Relaxed structures: KNa2PO3S

In KNa2PO3S, one S atom in 4 was replaced by Cl, Se or Sb. All runs used one cell of 32 atoms, in which the atoms and the lattice relaxed.

KNa2PO3S (Cm), relaxed in HSE06:
{"group": "Cm", "cell": {"a": 7.749, "b": 7.999, "c": 5.49, "beta": 128.11}, "sites": [["K", "2a", 0.0092, 0, 0.0014], ["Na", "4b", 0.0049, 0.2849, 0.4599], ["O", "2a", 0.3864, 0, 0.6006], ["O", "4b", 0.2999, 0.1585, 0.9126], ["P", "2a", 0.4016, 0, 0.8922], ["S", "2a", 0.23, 0.5, 0.2891]]}

KNa2PO3S (Cm), relaxed in r2SCAN+D3(BJ)-ATM:
{"group": "Cm", "cell": {"a": 7.601, "b": 7.833, "c": 5.464, "beta": 127.76}, "sites": [["K", "2a", 0.006, 0, 0.0009], ["Na", "4b", 0.0074, 0.2843, 0.4568], ["O", "2a", 0.3863, 0, 0.6], ["O", "4b", 0.2976, 0.1621, 0.9141], ["P", "2a", 0.4012, 0, 0.8929], ["S", "2a", 0.2334, 0.5, 0.2928]]}

Cl substituting for S in KNa2PO3S (Cm), 1 in 4, spin-polarized, relaxed in HSE06:
32
Lattice="0 7.8761 0 -1.0058 0 -8.949 -7.2332 -3.9381 4.3278" pbc="T T T"
Na -2.499 2.231 -6.951
Na -2.499 5.645 -6.951
O -3.826 3.938 -6.231
P -0.963 0 -5.188
P -4.704 3.938 -4.976
O -1.788 1.274 -4.913
O -5.54 2.659 -4.884
O -5.54 5.218 -4.884
O -1.788 6.602 -4.913
K -4.287 0 -4.5
S -7.477 0 -3.392
S -3.549 3.938 -3.21
Na -5.932 -2.263 -2.57
Na -5.932 2.263 -2.57
Na -1.991 1.718 -2.476
Na -1.991 6.158 -2.476
O -7.57 3.938 -2.27
O -3.335 0 -1.782
P -4.284 0 -0.577
O -5.143 -1.269 -0.534
O -5.143 1.269 -0.534
P -0.427 3.938 -0.507
O -1.284 2.67 -0.426
O -1.284 5.206 -0.426
K -7.66 0 -0.196
K -3.799 3.938 -0.055
K -0.104 0 -0.029
S -3.165 0 1.216
Cl -6.592 3.938 1.578
Na -5.294 -1.672 2.089
Na -5.294 1.672 2.089
O -6.788 0 2.56

Cl substituting for S in KNa2PO3S (Cm), 1 in 4, spin-polarized, relaxed in PBEsol:
32
Lattice="0 7.8202 0 -0.9679 0 -8.9405 -7.1323 -3.9101 4.3428" pbc="T T T"
Na -2.405 2.195 -6.937
Na -2.405 5.626 -6.937
O -3.741 3.91 -6.232
P -0.904 0 -5.17
P -4.629 3.91 -4.97
O -1.73 1.284 -4.861
O -5.473 2.621 -4.878
O -5.473 5.199 -4.878
O -1.73 6.536 -4.861
K -4.205 0 -4.493
S -7.319 0 -3.365
S -3.485 3.91 -3.185
Na -5.825 -2.248 -2.55
Na -5.825 2.247 -2.55
Na -1.931 1.708 -2.472
Na -1.931 6.112 -2.472
O -7.497 3.91 -2.29
O -3.287 0 -1.781
P -4.222 0 -0.552
O -5.088 -1.28 -0.494
O -5.088 1.28 -0.494
P -0.424 3.91 -0.502
O -1.285 2.631 -0.408
O -1.285 5.189 -0.408
K -7.564 0 -0.186
K -0.104 0 -0.06
K -3.74 3.91 -0.045
S -3.087 0 1.239
Cl -6.525 3.91 1.569
Na -5.209 -1.661 2.072
Na -5.209 1.661 2.072
O -6.703 0 2.554

Cl substituting for S in KNa2PO3S (Cm), 1 in 4, spin-polarized, relaxed in r2SCAN:
32
Lattice="0 7.7705 0 -0.9632 0 -9.0018 -7.1199 -3.8852 4.3749" pbc="T T T"
Na -2.397 2.18 -6.991
Na -2.397 5.591 -6.991
O -3.719 3.885 -6.245
P -0.891 0 -5.236
P -4.616 3.885 -4.999
O -1.704 1.276 -4.914
O -5.456 2.604 -4.915
O -5.456 5.166 -4.915
O -1.704 6.494 -4.914
K -4.188 0 -4.513
S -7.315 0 -3.395
S -3.485 3.885 -3.205
Na -5.803 -2.231 -2.579
Na -5.803 2.231 -2.579
Na -1.894 1.692 -2.491
Na -1.894 6.078 -2.491
O -7.475 3.885 -2.313
O -3.258 0 -1.761
P -4.21 0 -0.553
O -5.072 -1.273 -0.508
O -5.072 1.273 -0.508
P -0.437 3.885 -0.503
O -1.292 2.614 -0.407
O -1.292 5.157 -0.407
K -7.563 0 -0.197
K -0.135 0 -0.047
K -3.761 3.885 -0.038
S -3.103 0 1.257
Cl -6.546 3.885 1.616
Na -5.209 -1.652 2.097
Na -5.209 1.652 2.097
O -6.709 0 2.589

Cl substituting for S in KNa2PO3S (Cm), 1 in 4, spin-polarized, relaxed in r2SCAN+D3(BJ)-ATM:
32
Lattice="0 7.7072 0 -0.9368 0 -8.9775 -7.0527 -3.8536 4.377" pbc="T T T"
Na -2.344 2.155 -6.972
Na -2.344 5.552 -6.972
O -3.66 3.854 -6.222
P -0.858 0 -5.223
P -4.557 3.854 -4.976
O -1.667 1.275 -4.89
O -5.396 2.574 -4.894
O -5.396 5.134 -4.894
O -1.667 6.432 -4.89
K -4.138 0 -4.494
S -7.221 0 -3.37
S -3.436 3.854 -3.18
Na -5.731 -2.211 -2.563
Na -5.731 2.211 -2.563
Na -1.853 1.681 -2.486
Na -1.853 6.027 -2.486
O -7.402 3.854 -2.308
O -3.216 0 -1.749
O -5.025 -1.272 -0.495
P -4.164 0 -0.542
O -5.025 1.272 -0.495
P -0.437 3.854 -0.498
O -1.29 2.582 -0.4
O -1.29 5.125 -0.4
K -7.501 0 -0.185
K -0.156 0 -0.056
K -3.743 3.854 -0.028
S -3.066 0 1.269
Cl -6.491 3.854 1.623
Na -5.155 -1.64 2.097
Na -5.155 1.64 2.097
O -6.651 0 2.591

Se substituting for S in KNa2PO3S (Cm), 1 in 4, relaxed in HSE06:
32
Lattice="0 8.0383 0 -0.9427 0 -8.6821 -7.3311 -4.0191 4.2589" pbc="T T T"
Na -2.494 2.303 -6.713
Na -2.494 5.735 -6.713
O -3.893 4.019 -6.101
P -0.929 0 -4.876
O -1.778 1.268 -4.767
O -5.622 2.75 -4.755
P -4.768 4.019 -4.843
O -5.622 5.289 -4.755
O -1.778 6.77 -4.767
K -4.31 0 -4.359
K -8.223 4.019 -4.396
S -7.484 0 -3.155
S -3.572 4.019 -3.12
Na -5.926 -2.299 -2.395
Na -2.025 1.74 -2.354
Na -5.926 2.299 -2.395
Na -2.025 6.299 -2.354
O -7.386 4.019 -1.872
O -3.405 0 -1.77
P -4.295 0 -0.524
P -0.389 4.019 -0.465
O -5.152 -1.267 -0.446
O -5.152 1.267 -0.446
O -1.252 2.753 -0.389
O -1.252 5.285 -0.389
K -7.701 0 -0.058
K -3.783 4.019 -0.036
S -3.11 0 1.21
Se -6.949 4.019 1.194
Na -5.388 -1.693 1.967
Na -5.388 1.693 1.967
O -6.827 0 2.551

Se substituting for S in KNa2PO3S (Cm), 1 in 4, relaxed in PBEsol:
32
Lattice="0 7.9985 0 -0.9221 0 -8.6683 -7.2484 -3.9993 4.2605" pbc="T T T"
Na -2.442 2.288 -6.704
Na -2.442 5.711 -6.704
O -3.847 3.999 -6.107
P -0.922 0 -4.863
P -4.714 3.999 -4.83
O -1.776 1.279 -4.743
O -5.574 2.719 -4.733
O -5.574 5.279 -4.733
O -1.776 6.72 -4.743
K -4.26 0 -4.353
K -8.12 3.999 -4.391
S -7.37 0 -3.13
S -3.509 3.999 -3.104
Na -5.842 -2.286 -2.386
Na -1.985 1.734 -2.355
Na -5.842 2.286 -2.386
Na -1.985 6.264 -2.355
O -7.308 3.999 -1.881
O -3.366 0 -1.783
P -4.246 0 -0.515
P -0.385 3.999 -0.462
O -5.109 -1.278 -0.426
O -5.109 1.278 -0.426
O -1.253 2.723 -0.379
O -1.253 5.275 -0.379
K -7.61 0 -0.053
K -3.734 3.999 -0.04
S -3.047 0 1.219
Se -6.844 3.999 1.207
Na -5.308 -1.687 1.964
Na -5.308 1.687 1.964
O -6.745 0 2.537

Se substituting for S in KNa2PO3S (Cm), 1 in 4, relaxed in r2SCAN:
32
Lattice="0 7.9386 0 -0.9243 0 -8.6956 -7.2667 -3.9693 4.2741" pbc="T T T"
Na -2.443 2.27 -6.731
Na -2.443 5.668 -6.731
O -3.851 3.969 -6.108
P -0.926 0 -4.88
O -1.775 1.271 -4.764
O -5.58 2.697 -4.754
P -4.724 3.969 -4.846
O -5.58 5.242 -4.754
O -1.775 6.667 -4.764
K -4.283 0 -4.364
K -8.145 3.969 -4.398
S -7.404 0 -3.138
S -3.533 3.969 -3.111
Na -5.852 -2.269 -2.397
Na -1.989 1.72 -2.367
Na -5.852 2.269 -2.397
Na -1.989 6.218 -2.367
O -7.324 3.969 -1.87
O -3.375 0 -1.773
P -4.257 0 -0.518
P -0.384 3.969 -0.465
O -5.116 -1.27 -0.432
O -5.116 1.27 -0.432
O -1.248 2.701 -0.389
O -1.248 5.238 -0.389
K -7.641 0 -0.045
K -3.75 3.969 -0.032
S -3.067 0 1.221
Se -6.88 3.969 1.213
Na -5.318 -1.677 1.965
Na -5.318 1.677 1.965
O -6.755 0 2.564

Se substituting for S in KNa2PO3S (Cm), 1 in 4, relaxed in r2SCAN+D3(BJ)-ATM:
32
Lattice="0 7.8627 0 -0.9037 0 -8.6756 -7.2115 -3.9314 4.2756" pbc="T T T"
Na -2.401 2.247 -6.718
Na -2.401 5.615 -6.718
O -3.809 3.931 -6.091
P -0.913 0 -4.866
P -4.679 3.931 -4.827
O -1.762 1.271 -4.748
O -5.534 2.66 -4.734
O -5.534 5.203 -4.734
O -1.762 6.592 -4.748
K -4.256 0 -4.35
K -8.082 3.931 -4.38
S -7.331 0 -3.112
S -3.494 3.931 -3.092
Na -5.791 -2.246 -2.387
Na -1.96 1.706 -2.364
Na -5.791 2.246 -2.387
Na -1.96 6.157 -2.364
O -7.263 3.931 -1.857
O -3.344 0 -1.767
P -4.22 0 -0.509
P -0.377 3.931 -0.462
O -5.077 -1.27 -0.42
O -5.077 1.27 -0.42
O -1.241 2.663 -0.385
O -1.241 5.199 -0.385
K -7.59 0 -0.034
K -3.728 3.931 -0.029
S -3.034 0 1.228
Se -6.818 3.931 1.226
Na -5.263 -1.662 1.963
Na -5.263 1.662 1.963
O -6.696 0 2.568

Sb substituting for S in KNa2PO3S (Cm), 1 in 4, spin-polarized, relaxed in HSE06:
32
Lattice="0 8.0588 0 -1.0316 0 -8.7998 -7.4489 -4.0294 4.2544" pbc="T T T"
K -1.05 0 -8.777
Na -2.574 2.321 -6.831
Na -2.574 5.738 -6.831
O -3.973 4.029 -6.162
P -1.079 0 -5.054
O -1.924 1.273 -4.893
P -4.861 4.029 -4.913
O -1.924 6.786 -4.893
O -5.71 2.756 -4.826
O -5.71 5.303 -4.826
K -4.411 0 -4.423
S -7.685 0 -3.264
S -3.688 4.029 -3.162
Na -6.117 -2.344 -2.454
Na -6.117 2.344 -2.454
Na -2.182 1.737 -2.368
Na -2.182 6.322 -2.368
O -7.748 4.029 -2.123
O -3.578 0 -1.827
P -4.453 0 -0.57
O -5.307 -1.267 -0.477
O -5.307 1.267 -0.477
P -0.357 4.029 -0.478
O -1.228 2.766 -0.424
O -1.228 5.293 -0.424
K -7.845 0 -0.09
K -3.695 4.029 -0.061
S -3.206 0 1.139
Sb -6.974 4.029 1.088
Na -5.334 -1.63 2.055
Na -5.334 1.63 2.055
O -6.88 0 2.556

Sb substituting for S in KNa2PO3S (Cm), 1 in 4, spin-polarized, relaxed in PBEsol:
32
Lattice="0 8.0021 0 -1.0146 0 -8.7808 -7.3656 -4.001 4.2499" pbc="T T T"
Na -2.517 2.291 -6.824
Na -2.517 5.711 -6.824
O -3.93 4.001 -6.166
P -1.087 0 -5.031
P -4.814 4.001 -4.899
O -1.937 1.284 -4.849
O -5.671 2.719 -4.804
O -5.671 5.284 -4.804
O -1.937 6.718 -4.849
K -4.391 0 -4.413
S -7.572 0 -3.232
S -3.639 4.001 -3.14
Na -6.045 -2.331 -2.43
Na -2.145 1.722 -2.375
Na -6.045 2.331 -2.43
Na -2.145 6.28 -2.375
O -7.707 4.001 -2.14
O -3.554 0 -1.845
P -4.406 0 -0.559
P -0.336 4.001 -0.477
O -5.265 -1.278 -0.447
O -5.265 1.278 -0.447
O -1.213 2.726 -0.423
O -1.213 5.276 -0.423
K -7.76 0 -0.075
K -3.63 4.001 -0.067
S -3.126 0 1.136
Sb -6.868 4.001 1.076
Na -5.246 -1.628 2.033
Na -5.246 1.628 2.033
O -6.771 0 2.543
K -7.352 4.001 4.24

Sb substituting for S in KNa2PO3S (Cm), 1 in 4, spin-polarized, relaxed in r2SCAN:
32
Lattice="0 7.9578 0 -1.0184 0 -8.8054 -7.3864 -3.9789 4.261" pbc="T T T"
Na -2.522 2.275 -6.849
Na -2.522 5.683 -6.849
O -3.934 3.979 -6.163
P -1.099 0 -5.049
O -1.942 1.277 -4.868
P -4.827 3.979 -4.913
O -1.942 6.681 -4.868
O -5.681 2.704 -4.825
O -5.681 5.254 -4.825
K -8.387 3.979 -4.551
K -4.419 0 -4.425
S -7.609 0 -3.239
S -3.669 3.979 -3.143
Na -6.063 -2.32 -2.436
Na -2.155 1.713 -2.384
Na -6.063 2.32 -2.436
Na -2.155 6.245 -2.384
O -7.739 3.979 -2.136
O -3.562 0 -1.839
P -4.415 0 -0.564
O -5.269 -1.27 -0.454
O -5.269 1.27 -0.454
P -0.333 3.979 -0.479
O -1.207 2.712 -0.432
O -1.207 5.245 -0.432
K -7.8 0 -0.071
K -3.637 3.979 -0.058
S -3.14 0 1.135
Sb -6.898 3.979 1.071
Na -5.259 -1.621 2.033
Na -5.259 1.621 2.033
O -6.781 0 2.568

Sb substituting for S in KNa2PO3S (Cm), 1 in 4, spin-polarized, relaxed in r2SCAN+D3(BJ)-ATM:
32
Lattice="0 7.8757 0 -0.9965 0 -8.7831 -7.33 -3.9378 4.2621" pbc="T T T"
Na -2.479 2.244 -6.838
Na -2.479 5.632 -6.838
O -3.89 3.938 -6.142
P -1.09 0 -5.031
P -4.78 3.938 -4.89
O -1.931 1.277 -4.845
O -5.634 2.664 -4.801
O -5.634 5.211 -4.801
O -1.931 6.599 -4.845
K -4.399 0 -4.411
S -7.53 0 -3.209
S -3.63 3.938 -3.121
Na -6.005 -2.296 -2.419
Na -2.126 1.694 -2.381
Na -6.005 2.296 -2.419
Na -2.126 6.181 -2.381
O -7.687 3.938 -2.124
O -3.538 0 -1.836
P -4.378 0 -0.553
P -0.321 3.938 -0.477
O -5.23 -1.27 -0.437
O -5.23 1.27 -0.437
O -1.194 2.672 -0.431
O -1.194 5.203 -0.431
K -7.757 0 -0.057
K -3.608 3.938 -0.055
S -3.097 0 1.135
Sb -6.833 3.938 1.081
Na -5.201 -1.609 2.026
Na -5.201 1.609 2.026
O -6.712 0 2.574
K -7.31 3.938 4.246
